Tetragonal CuSn2SbBr8 from first principles

CuSn2SbBr8 was built from CuSn2SbCl8 (P4mm; itself made from PbSnF4 by substitution) by replacing Cl by Br.

rev-vdW-DF2: plane-wave DFT (VASP), gave the structure
HSE06: hybrid DFT (VASP), at the rev-vdW-DF2 geometry
PBE: plane-wave DFT (GPAW), at the rev-vdW-DF2 geometry

Computing times, on virtual CPUs of a shared server
Method | k-points | One run
rev-vdW-DF2 (VASP) | 5×5×2 | not given
PBE (GPAW) | 5×5×2 | 3.7 min on 4 CPUs
SCAN (GPAW) | 5×5×2 | 21 min on 8 CPUs
HSE06 (VASP) | 3×3×1 | not given
One run is the wall time to compute the 12-atom cell from scratch, at fixed geometry with those k-points, plus any analysis of its bands, orbitals and charges, which differs between methods.

A machine-learned potential finds that this structure, once disturbed, distorts and gains at least 196 meV per atom. The HSE06 k-mesh misses a band edge, which was reached by a step of 0.35 eV along the rev-vdW-DF2 bands. The formation energy's elemental references include the Br2 molecule.

{"space_group": "P4mm (No. 99)", "abc_angstrom": [5.412, 5.412, 13.123], "angles": [90, 90, 90], "sites": [["Br", "1a", 0, 0, 0.3357], ["Br", "1b", 0.5, 0.5, 0.6803], ["Br", "2c", 0, 0.5, 0.4717], ["Br", "2c", 0, 0.5, 0.1366], ["Br", "2c", 0, 0.5, 0.8673], ["Cu", "1b", 0.5, 0.5, 0.5043], ["Sn", "1a", 0, 0, 0.0323], ["Sn", "1b", 0.5, 0.5, 0.9619], ["Sb", "1a", 0, 0, 0.5343]]}

Band gap (eV): rev-vdW-DF2 gives 0.54, HSE06 gives 1.56, PBE gives 0.47
Formation energy (eV/atom): rev-vdW-DF2 gives −0.629
Volume per atom (Å³): rev-vdW-DF2 gives 32.03
Harmonic-mean electron mass (m_e): PBE gives 1.279

In rev-vdW-DF2 the gap is direct; the valence edge is mainly Cu d and Br p; the conduction edge is mainly Sb p and Br p.